Relaxed structures: KNaAg2Te2

In KNaAg2Te2, every Ag atom was replaced by Cu or Au. Each began in the structure of KNaAg2Te2, and the atoms and the lattice relaxed within its symmetry.

KNaAg2Te2 (P-3m1), relaxed in PBEsol (VASP):
{"group": "P-3m1", "cell": {"a": 4.721, "c": 8.614}, "sites": [["Ag", "2d", "1/3", "2/3", 0.3053], ["K", "1a", 0, 0, 0], ["Na", "1b", 0, 0, 0.5], ["Te", "2d", "1/3", "2/3", 0.7281]]}

KNaAu2Te2 (P-3m1), relaxed in PBEsol (VASP):
{"group": "P-3m1", "cell": {"a": 4.646, "c": 9.048}, "sites": [["Au", "2d", "1/3", "2/3", 0.2821], ["K", "1a", 0, 0, 0], ["Na", "1b", 0, 0, 0.5], ["Te", "2d", "1/3", "2/3", 0.7331]]}

KNaAu2Te2 (P-3m1), held on the lattice of KNaAg2Te2, relaxed in r2SCAN (VASP):
{"group": "P-3m1", "cell": {"a": 4.778, "c": 8.68}, "sites": [["Au", "2d", "1/3", "2/3", 0.2814], ["K", "1a", 0, 0, 0], ["Na", "1b", 0, 0, 0.5], ["Te", "2d", "1/3", "2/3", 0.7321]]}

KNaAu2Te2 (P-3m1), held on the lattice of KNaAg2Te2, relaxed in PBEsol (VASP):
{"group": "P-3m1", "cell": {"a": 4.721, "c": 8.613}, "sites": [["Au", "2d", "1/3", "2/3", 0.2841], ["K", "1a", 0, 0, 0], ["Na", "1b", 0, 0, 0.5], ["Te", "2d", "1/3", "2/3", 0.732]]}
